Relaxed structures: Mg2HgZnS4

Films of Mg2HgZnS4 with (100) faces were cut to different thicknesses. Each has the bulk's composition, and bare surfaces. Indices refer to the conventional cell of the ordered crystal (I-42m). On the tetragonal axes of the simpler crystal in which Zn and Hg aren't told apart, (100) is of the type {110}. The in-plane lattice was held at the bulk's, and all atoms relaxed.

The (100) surface of Mg2HgZnS4 (I-42m), 5.7 Å film, relaxed in HSE06:
16
Lattice="5.6926 0 0 0 11.1999 0 0 0 18.4696" pbc="T T F"
S 4.221 1.639 5.841
S 1.471 9.561 5.841
Zn 2.846 0 5.971
Hg 0 0 7.245
Mg 4.419 2.656 8.032
Mg 1.273 8.544 8.032
S 1.097 2.035 8.313
S 4.595 9.165 8.313
S 3.944 3.565 10.157
S 1.749 7.635 10.157
Mg 1.573 2.944 10.437
Mg 4.119 8.256 10.437
Hg 2.846 5.6 11.225
Zn 0 5.6 12.498
S 1.375 3.961 12.628
S 4.318 7.239 12.628

The (100) surface of Mg2HgZnS4 (I-42m), 5.7 Å film, relaxed in PBEsol:
16
Lattice="5.6617 0 0 0 11.1089 0 0 0 18.4696" pbc="T T F"
S 4.192 1.628 5.829
S 1.47 9.481 5.829
Zn 2.831 0 6.022
Hg 0 0 7.226
Mg 4.331 2.594 8.05
Mg 1.331 8.515 8.05
S 1.113 2.043 8.269
S 4.549 9.066 8.269
S 3.944 3.512 10.2
S 1.718 7.597 10.2
Mg 1.5 2.96 10.42
Mg 4.162 8.149 10.42
Hg 2.831 5.554 11.244
Zn 0 5.554 12.447
S 1.361 3.926 12.641
S 4.301 7.183 12.641

The (100) surface of Mg2HgZnS4 (I-42m), 5.7 Å film, relaxed in r2SCAN:
16
Lattice="5.6911 0 0 0 11.1531 0 0 0 18.4696" pbc="T T F"
S 4.185 1.654 5.827
S 1.507 9.499 5.827
Zn 2.846 0 6.016
Hg 0 0 7.159
Mg 4.434 2.623 8.046
Mg 1.257 8.53 8.046
S 1.123 2.01 8.308
S 4.568 9.143 8.308
S 3.968 3.566 10.162
S 1.723 7.587 10.162
Mg 1.589 2.953 10.423
Mg 4.102 8.2 10.423
Hg 2.846 5.577 11.311
Zn 0 5.577 12.454
S 1.339 3.922 12.643
S 4.352 7.231 12.643

The (100) surface of Mg2HgZnS4 (I-42m), 8.5 Å film, relaxed in HSE06:
24
Lattice="5.6926 0 0 0 11.1999 0 0 0 21.3001" pbc="T T F"
Hg 2.846 5.6 5.965
S 4.895 0.699 6.666
S 0.797 10.501 6.666
Zn 2.846 0 7.945
Mg 5.501 2.511 8.234
Mg 0.191 8.689 8.234
S 4.351 4.32 9.145
S 1.342 6.88 9.145
S 1.67 1.499 9.305
S 4.022 9.701 9.305
Hg 0 0 10.65
Mg 2.846 3.237 10.65
Zn 0 5.6 10.65
Mg 2.846 7.963 10.65
S 4.022 1.499 11.995
S 1.67 9.701 11.995
S 1.342 4.32 12.155
S 4.351 6.88 12.155
Mg 0.191 2.511 13.066
Mg 5.501 8.689 13.066
Zn 2.846 0 13.355
S 0.797 0.699 14.634
S 4.895 10.501 14.634
Hg 2.846 5.6 15.335

The (100) surface of Mg2HgZnS4 (I-42m), 8.5 Å film, relaxed in PBEsol:
24
Lattice="5.6617 0 0 0 11.1089 0 0 0 21.3001" pbc="T T F"
Hg 2.831 5.554 6.367
S 4.845 0.682 6.69
S 0.817 10.427 6.69
Zn 2.831 0 7.977
Mg 5.446 2.486 8.264
Mg 0.215 8.623 8.264
S 4.322 4.34 9.141
S 1.34 6.769 9.141
S 1.673 1.494 9.323
S 3.989 9.615 9.323
Hg 0 0 10.65
Mg 2.831 3.25 10.65
Zn 0 5.554 10.65
Mg 2.831 7.858 10.65
S 3.989 1.494 11.977
S 1.673 9.615 11.977
S 1.34 4.34 12.159
S 4.322 6.769 12.159
Mg 0.215 2.486 13.036
Mg 5.446 8.623 13.036
Zn 2.831 0 13.323
S 0.817 0.682 14.61
S 4.845 10.427 14.61
Hg 2.831 5.554 14.933

The (100) surface of Mg2HgZnS4 (I-42m), 8.5 Å film, relaxed in r2SCAN:
24
Lattice="5.6911 0 0 0 11.1531 0 0 0 21.3001" pbc="T T F"
Hg 2.846 5.577 6.267
S 4.88 0.694 6.66
S 0.812 10.459 6.66
Zn 2.846 0 7.948
Mg 5.505 2.511 8.213
Mg 0.186 8.642 8.213
S 4.357 4.313 9.153
S 1.334 6.84 9.153
S 1.682 1.505 9.291
S 4.009 9.648 9.291
Hg 0 0 10.65
Mg 2.846 3.229 10.65
Zn 0 5.577 10.65
Mg 2.846 7.924 10.65
S 4.009 1.505 12.009
S 1.682 9.648 12.009
S 1.334 4.313 12.147
S 4.357 6.84 12.147
Mg 0.186 2.511 13.087
Mg 5.505 8.642 13.087
Zn 2.846 0 13.352
S 0.812 0.694 14.64
S 4.88 10.459 14.64
Hg 2.846 5.577 15.033

The (100) surface of Mg2HgZnS4 (I-42m), 11.3 Å film, relaxed in HSE06:
32
Lattice="5.6926 0 0 0 11.1999 0 0 0 24.1305" pbc="T T F"
Hg 2.846 5.6 5.979
S 4.904 0.709 6.587
S 0.788 10.491 6.587
Zn 2.846 0 7.864
Mg 5.562 2.451 8.196
Mg 0.131 8.749 8.196
S 4.349 4.209 9.137
S 1.344 6.99 9.137
S 1.696 1.432 9.283
S 3.997 9.767 9.283
Zn 0 5.6 10.439
Mg 3.007 2.952 10.688
Mg 2.685 8.248 10.688
Hg 0 0 10.765
S 1.327 4.203 11.925
S 4.366 6.997 11.925
S 4.173 1.397 12.206
S 1.52 9.803 12.206
Mg 0.161 2.648 13.443
Hg 2.846 5.6 13.365
Mg 5.531 8.552 13.443
Zn 2.846 0 13.692
S 4.542 4.167 14.847
S 1.15 7.032 14.847
S 1.502 1.391 14.994
S 4.19 9.809 14.994
Mg 2.716 3.149 15.934
Mg 2.977 8.051 15.934
Zn 0 5.6 16.267
S 2.058 4.891 17.543
S 3.635 6.309 17.543
Hg 0 0 18.151

The (100) surface of Mg2HgZnS4 (I-42m), 11.3 Å film, relaxed in PBEsol:
32
Lattice="5.6617 0 0 0 11.1089 0 0 0 24.1305" pbc="T T F"
Hg 2.831 5.554 6.419
S 4.855 0.694 6.624
S 0.807 10.415 6.624
Zn 2.831 0 7.894
Mg 5.506 2.439 8.234
Mg 0.156 8.67 8.234
S 4.313 4.229 9.16
S 1.349 6.88 9.16
S 1.7 1.432 9.299
S 3.961 9.677 9.299
Zn 0 5.554 10.482
Hg 0 0 10.715
Mg 2.996 2.956 10.714
Mg 2.666 8.153 10.714
S 1.308 4.193 11.938
S 4.354 6.916 11.938
S 4.139 1.362 12.192
S 1.523 9.747 12.192
Mg 0.165 2.598 13.417
Hg 2.831 5.554 13.415
Mg 5.497 8.51 13.417
Zn 2.831 0 13.648
S 4.531 4.122 14.832
S 1.131 6.987 14.832
S 1.482 1.326 14.97
S 4.18 9.783 14.97
Mg 2.675 3.115 15.897
Mg 2.987 7.994 15.897
Zn 0 5.554 16.236
S 2.024 4.86 17.507
S 3.637 6.249 17.507
Hg 0 0 17.711

The (100) surface of Mg2HgZnS4 (I-42m), 11.3 Å film, relaxed in r2SCAN:
32
Lattice="5.6911 0 0 0 11.1531 0 0 0 24.1305" pbc="T T F"
Hg 2.846 5.577 6.309
S 4.889 0.705 6.584
S 0.802 10.448 6.584
Zn 2.846 0 7.861
Mg 5.561 2.461 8.175
Mg 0.13 8.692 8.175
S 4.358 4.209 9.159
S 1.333 6.944 9.159
S 1.711 1.448 9.258
S 3.98 9.705 9.258
Zn 0 5.577 10.47
Hg 0 0 10.726
Mg 3.004 2.949 10.693
Mg 2.688 8.204 10.693
S 1.319 4.192 11.932
S 4.372 6.961 11.932
S 4.165 1.385 12.198
S 1.526 9.769 12.198
Mg 0.158 2.627 13.438
Hg 2.846 5.577 13.405
Mg 5.533 8.526 13.438
Zn 2.846 0 13.66
S 4.556 4.128 14.873
S 1.135 7.025 14.873
S 1.512 1.367 14.972
S 4.179 9.786 14.972
Mg 2.716 3.116 15.955
Mg 2.975 8.037 15.955
Zn 0 5.577 16.27
S 2.044 4.871 17.547
S 3.647 6.282 17.547
Hg 0 0 17.821

The (100) surface of Mg2HgZnS4 (I-42m), 14.2 Å film, relaxed in HSE06:
40
Lattice="5.6926 0 0 0 11.1999 0 0 0 26.961" pbc="T T F"
Hg 2.846 5.6 5.933
S 4.901 0.706 6.595
S 0.791 10.494 6.595
Zn 2.846 0 7.878
Mg 5.552 2.448 8.205
Mg 0.14 8.752 8.205
S 4.337 4.218 9.113
S 1.356 6.982 9.113
S 1.685 1.426 9.301
S 4.008 9.774 9.301
Zn 0 5.6 10.424
Mg 2.963 3.003 10.67
Mg 2.73 8.197 10.67
Hg 0 0 10.789
S 1.314 4.254 11.932
S 4.378 6.945 11.932
S 4.181 1.464 12.182
S 1.512 9.736 12.182
Zn 2.846 0 13.481
Mg 0 2.896 13.481
Hg 2.846 5.6 13.481
Mg 0 8.304 13.481
S 1.512 1.464 14.779
S 4.181 9.736 14.779
S 4.378 4.254 15.029
S 1.314 6.945 15.029
Hg 0 0 16.172
Mg 2.73 3.003 16.291
Mg 2.963 8.197 16.291
Zn 0 5.6 16.537
S 4.008 1.426 17.66
S 1.685 9.774 17.66
S 1.356 4.218 17.848
S 4.337 6.982 17.848
Mg 0.14 2.448 18.756
Mg 5.552 8.752 18.756
Zn 2.846 0 19.083
S 0.791 0.706 20.366
S 4.901 10.494 20.366
Hg 2.846 5.6 21.028

The (100) surface of Mg2HgZnS4 (I-42m), 14.2 Å film, relaxed in PBEsol:
40
Lattice="5.6617 0 0 0 11.1089 0 0 0 26.961" pbc="T T F"
Hg 2.831 5.554 6.378
S 4.853 0.692 6.633
S 0.809 10.417 6.633
Zn 2.831 0 7.911
Mg 5.499 2.432 8.248
Mg 0.163 8.677 8.248
S 4.298 4.231 9.14
S 1.364 6.878 9.14
S 1.688 1.419 9.325
S 3.974 9.69 9.325
Zn 0 5.554 10.457
Mg 2.955 2.993 10.704
Mg 2.707 8.116 10.704
Hg 0 0 10.758
S 1.291 4.233 11.94
S 4.371 6.876 11.94
S 4.152 1.43 12.189
S 1.51 9.679 12.189
Zn 2.831 0 13.481
Mg 0 2.854 13.481
Hg 2.831 5.554 13.481
Mg 0 8.255 13.481
S 1.51 1.43 14.772
S 4.152 9.679 14.772
S 4.371 4.233 15.021
S 1.291 6.876 15.021
Hg 0 0 16.203
Mg 2.707 2.993 16.257
Mg 2.955 8.116 16.257
Zn 0 5.554 16.504
S 3.974 1.419 17.636
S 1.688 9.69 17.636
S 1.364 4.231 17.821
S 4.298 6.878 17.821
Mg 0.163 2.432 18.713
Mg 5.499 8.677 18.713
Zn 2.831 0 19.05
S 0.809 0.692 20.328
S 4.853 10.417 20.328
Hg 2.831 5.554 20.583

The (100) surface of Mg2HgZnS4 (I-42m), 14.2 Å film, relaxed in r2SCAN:
40
Lattice="5.6911 0 0 0 11.1531 0 0 0 26.961" pbc="T T F"
Hg 2.846 5.577 6.259
S 4.887 0.702 6.589
S 0.804 10.451 6.589
Zn 2.846 0 7.875
Mg 5.554 2.454 8.183
Mg 0.137 8.699 8.183
S 4.343 4.214 9.13
S 1.348 6.939 9.13
S 1.696 1.435 9.279
S 3.995 9.718 9.279
Zn 0 5.577 10.441
Mg 2.962 2.991 10.674
Mg 2.729 8.162 10.674
Hg 0 0 10.765
S 1.303 4.234 11.927
S 4.388 6.919 11.927
S 4.17 1.451 12.187
S 1.521 9.702 12.187
Zn 2.846 0 13.481
Mg 0 2.874 13.481
Hg 2.846 5.577 13.481
Mg 0 8.279 13.481
S 1.521 1.451 14.774
S 4.17 9.702 14.774
S 4.388 4.234 15.034
S 1.303 6.919 15.034
Hg 0 0 16.196
Mg 2.729 2.991 16.287
Mg 2.962 8.162 16.287
Zn 0 5.577 16.52
S 3.995 1.435 17.682
S 1.696 9.718 17.682
S 1.348 4.214 17.831
S 4.343 6.939 17.831
Mg 0.137 2.454 18.778
Mg 5.554 8.699 18.778
Zn 2.846 0 19.086
S 0.804 0.702 20.372
S 4.887 10.451 20.372
Hg 2.846 5.577 20.702
